Relaxed structures: FeCoAl2

In FeCoAl2, every Fe atom was replaced by Mn, Ni, Cu or Ru. Each began in the structure of FeCoAl2, and the atoms and the lattice relaxed within its symmetry.

FeCoAl2 (P4/mmm), spin-polarized, relaxed in PBEsol (VASP):
{"group": "P4/mmm", "cell": {"a": 4.017, "c": 2.817}, "sites": [["Al", "2e", 0, 0.5, 0.5], ["Co", "1c", 0.5, 0.5, 0], ["Fe", "1a", 0, 0, 0]]}

FeCoAl2 (P4/mmm), spin-polarized, relaxed in WC (GPAW):
{"group": "P4/mmm", "cell": {"a": 4.026, "c": 2.833}, "sites": [["Al", "2e", 0, 0.5, 0.5], ["Co", "1c", 0.5, 0.5, 0], ["Fe", "1a", 0, 0, 0]]}

MnCoAl2 (P4/mmm), spin-polarized, relaxed in PBEsol (VASP):
{"group": "P4/mmm", "cell": {"a": 4.076, "c": 2.835}, "sites": [["Al", "2e", 0, 0.5, 0.5], ["Co", "1c", 0.5, 0.5, 0], ["Mn", "1a", 0, 0, 0]]}

MnCoAl2 (P4/mmm), spin-polarized, relaxed in WC (GPAW):
{"group": "P4/mmm", "cell": {"a": 4.08, "c": 2.856}, "sites": [["Al", "2e", 0, 0.5, 0.5], ["Co", "1c", 0.5, 0.5, 0], ["Mn", "1a", 0, 0, 0]]}

NiCoAl2 (P4/mmm), spin-polarized, relaxed in WC (GPAW):
{"group": "P4/mmm", "cell": {"a": 4.043, "c": 2.84}, "sites": [["Al", "2e", 0, 0.5, 0.5], ["Co", "1c", 0.5, 0.5, 0], ["Ni", "1a", 0, 0, 0]]}

CuCoAl2 (P4/mmm), relaxed in PBEsol (VASP):
{"group": "P4/mmm", "cell": {"a": 4.085, "c": 2.881}, "sites": [["Al", "2e", 0, 0.5, 0.5], ["Co", "1c", 0.5, 0.5, 0], ["Cu", "1a", 0, 0, 0]]}

CuCoAl2 (P4/mmm), relaxed in WC (GPAW):
{"group": "P4/mmm", "cell": {"a": 4.1, "c": 2.881}, "sites": [["Al", "2e", 0, 0.5, 0.5], ["Co", "1c", 0.5, 0.5, 0], ["Cu", "1a", 0, 0, 0]]}

RuCoAl2 (P4/mmm), relaxed in PBEsol (VASP):
{"group": "P4/mmm", "cell": {"a": 4.091, "c": 2.945}, "sites": [["Al", "2e", 0, 0.5, 0.5], ["Co", "1c", 0.5, 0.5, 0], ["Ru", "1a", 0, 0, 0]]}

RuCoAl2 (P4/mmm), relaxed in WC (GPAW):
{"group": "P4/mmm", "cell": {"a": 4.103, "c": 2.956}, "sites": [["Al", "2e", 0, 0.5, 0.5], ["Co", "1c", 0.5, 0.5, 0], ["Ru", "1a", 0, 0, 0]]}

RuCoAl2 (P4/mmm), held on the lattice of FeCoAl2, spin-polarized, relaxed in PBEsol (VASP):
{"group": "P4/mmm", "cell": {"a": 4.017, "c": 2.817}, "sites": [["Al", "2e", 0, 0.5, 0.5], ["Co", "1c", 0.5, 0.5, 0], ["Ru", "1a", 0, 0, 0]]}

RuCoAl2 (P4/mmm), held on the lattice of FeCoAl2, spin-polarized, relaxed in WC (GPAW):
{"group": "P4/mmm", "cell": {"a": 4.026, "c": 2.833}, "sites": [["Al", "2e", 0, 0.5, 0.5], ["Co", "1c", 0.5, 0.5, 0], ["Ru", "1a", 0, 0, 0]]}
